Monoclinic Au3Al2GaSe6 from first principles

This crystal was built from AuGaTe2 (R3m; itself made from ZnSe by substitution) by replacing 66.7% of the Ga by Al in an ordered pattern, then replacing Te by Se.

VASP relaxed the cell in PBEsol, with PBE PAW potentials (Al, Ga_d, Se, Au), a 450 eV cutoff, Gaussian smearing of 0.1 eV. A copy was also relaxed with the machine-learned potential PET-OMat-S.

Computing times, on virtual CPUs of a shared server
Method | k-points | One run
PBEsol (VASP) | 5×5×5 | not given
MS2 (GPAW) | 5×5×5 | 5.4 min on 8 CPUs
PET-OMat-S | n/a | under 1 s on 1 CPU
One run is the wall time to compute the 12-atom cell from scratch, at fixed geometry with those k-points, plus any analysis of its bands, orbitals and charges, which differs between methods.

A machine-learned potential finds that this structure, once disturbed, distorts and gains at least 44 meV per atom. The density of states is a broadened average over interpolated bands, and can be 20% or more from the value at the Fermi level itself.

The crystal is monoclinic (Cm). Its primitive cell in fractional coordinates:
a, b, c = 6.96, 7.266, 7.285 Å; α, β, γ = 60.09°, 100.13°, 110.66°
Al 0.5227 0.5072 0.9983
Al 0.5227 0.8389 0.335
Ga 0.52 0.17 0.6667
Se 0.887 0.9648 0.3344
Se 0.8916 0.2959 0.6667
Se 0.887 0.6326 0.9989
Se 0.3911 0.4752 0.3191
Se 0.3868 0.7792 0.6667
Se 0.3911 0.1275 0.0143
Au 0.9551 0.9886 0.0016
Au 0.9551 0.3235 0.3318
Au 0.9397 0.6465 0.6667

Method | Formation energy (eV/atom) | Volume per atom (Å³) | Density of states within 0.4 eV of E_F (states/eV per atom)
PBEsol | −0.293 | 24.90 | 0.26
PET-OMat-S | −0.341 | 26.63 | n/a

It has no band gap in PBEsol, and the states at the Fermi level are mainly Se p and Au d.

At 0 K, PET-OMat-S finds a vibration that is very soft or unstable.